Monoclinic NbSiO4 from first principles

NbSiO4 was built from TiSiO4 (P2; itself made from SiO2 by substitution) by replacing Ti by Nb.

VASP relaxed the cell in PBEsol, with PBE PAW potentials (O, Si, Nb_sv), a 520 eV cutoff, Gaussian smearing of 0.1 eV. A copy was also relaxed with the machine-learned potential MACE-MPA-0.

Computing times, on virtual CPUs of a shared server
Method | k-points | One run
PBEsol (VASP) | 6×6×4 | 3.2 min on 12 CPUs
r2SCAN (VASP) | 6×6×4 | 4.5 min on 12 CPUs
MACE-MPA-0 | n/a | under 1 s on 1 CPU
One run is the wall time to compute the 18-atom cell from scratch, at fixed geometry with those k-points, plus any analysis of its bands, orbitals and charges, which differs between methods.

Monoclinic, P2 (No. 3), with a = 5.545 Å, b = 6.390 Å, c = 9.031 Å, β = 92.6°
O 2e (0.169, 0.538, 0.390), 2e (0.486, 0.847, 0.352), 2e (0.258, 0.135, 0.503), 2e (0.477, 0.523, 0.171), 2e (0.115, 0.794, 0.158), 2e (0.754, 0.164, 0.031)
Si 2e (0.309, 0.675, 0.271), 1d (1/2, 0.993, 1/2)
Nb 1b (0, 0.332, 1/2), 1c (1/2, 0.355, 0), 1a (0, 0.967, 0)

At 0 K, MACE-MPA-0 finds it unstable, with imaginary vibration at the zone centre (down to 49i cm⁻¹).

Property | Method and value
Formation energy (eV/atom) | PBEsol gives −2.513, MACE-MPA-0 gives −2.601
Volume per atom (Å³) | PBEsol gives 17.76, MACE-MPA-0 gives 18.25

It has no band gap in PBEsol, and the states at the Fermi level are mainly Nb d.